Computed properties of Ti4AuZn (P4/mmm)

This crystal was derived from Ti4NiZn (P4/mmm) by replacing Ni by Au.

Method
Structure relaxed by r2SCAN in our DFT code. Relaxed separately: PBEsol (our DFT code).

Computing times, on virtual CPUs of a shared AMD EPYC server
Method | k-points | One run
r2SCAN (our DFT code) | 12×12×4 | 56 s on 1 CPU
PBEsol (our DFT code) | 12×12×4 | 25 s on 1 CPU
LAK (VASP) | 12×12×4 | not given
HSE06 (our DFT code) | 10×10×3 | 36 s on 4 CPUs
One run is the wall time to compute the 6-atom cell from scratch, at fixed geometry with those k-points, plus any analysis of its bands, orbitals and charges, which differs between methods.

The plasma energy is the unscreened one, from the bands' slopes on the Fermi surface, which was sampled on a fine grid of its own, and not on the k-mesh. It is not the plasmon's energy, which is shifted by transitions between bands. Among metals that have been measured, Drude fits to optical data mostly come within 10% of such values for simple and noble metals. They are up to about 40% lower for transition metals and their compounds, and lower still for strongly correlated ones. The mean over directions is a root mean square. Spin-orbit coupling can matter with Au: in tests on metals with 5d elements, it lowered the plasma energy by 5% typically and 17% at most. The product ρλ of resistivity and mean free path follows from the Fermi surface alone, which was sampled on a fine grid of its own, and not on the k-mesh. It assumes one mean free path λ for all electrons, and gives neither ρ nor λ by itself. The smaller it is, the less resistivity a thin film's or wire's surfaces add. As a guide to real films it is rough: among metals that have been measured, fits to resistivity against thickness match it for some, and are larger for most, at times tenfold. The mean over directions is a harmonic one. Spin-orbit coupling can matter with Au: in tests on W and Pt, it raised ρλ by 10 to 25%.

Structure
data_Ti4AuZn
_symmetry_space_group_name_H-M 'P4/mmm'
_symmetry_Int_Tables_number 123
_cell_length_a 3.035
_cell_length_b 3.035
_cell_length_c 10.749
_cell_angle_alpha 90
_cell_angle_beta 90
_cell_angle_gamma 90
loop_
_atom_site_label
_atom_site_fract_x
_atom_site_fract_y
_atom_site_fract_z
Ti1 0 0 0.3419
Ti2 0.5 0.5 0.1734
Au1 0 0 0
Zn1 0.5 0.5 0.5

Properties
Method | Formation energy (eV/atom) | Volume per atom (Å³) | Drude plasma energy (mean over directions), in eV | Resistivity times mean free path, ρλ (mean over directions), in 10⁻¹⁶ Ω m²
r2SCAN | −0.291 | 16.50 | 3.20 | 16.2
PBEsol | −0.274 | 16.11 | 3.10 | 15.4

It has no band gap in r2SCAN, and the states at the Fermi level are mainly Ti d. It has none in HSE06 either.

Stability
At 0 K, PBEsol finds an imaginary vibration in a supercell of 192 atoms, which may only come from too few k-points, though PBEsol in the program VASP finds no imaginary vibration at the zone centre.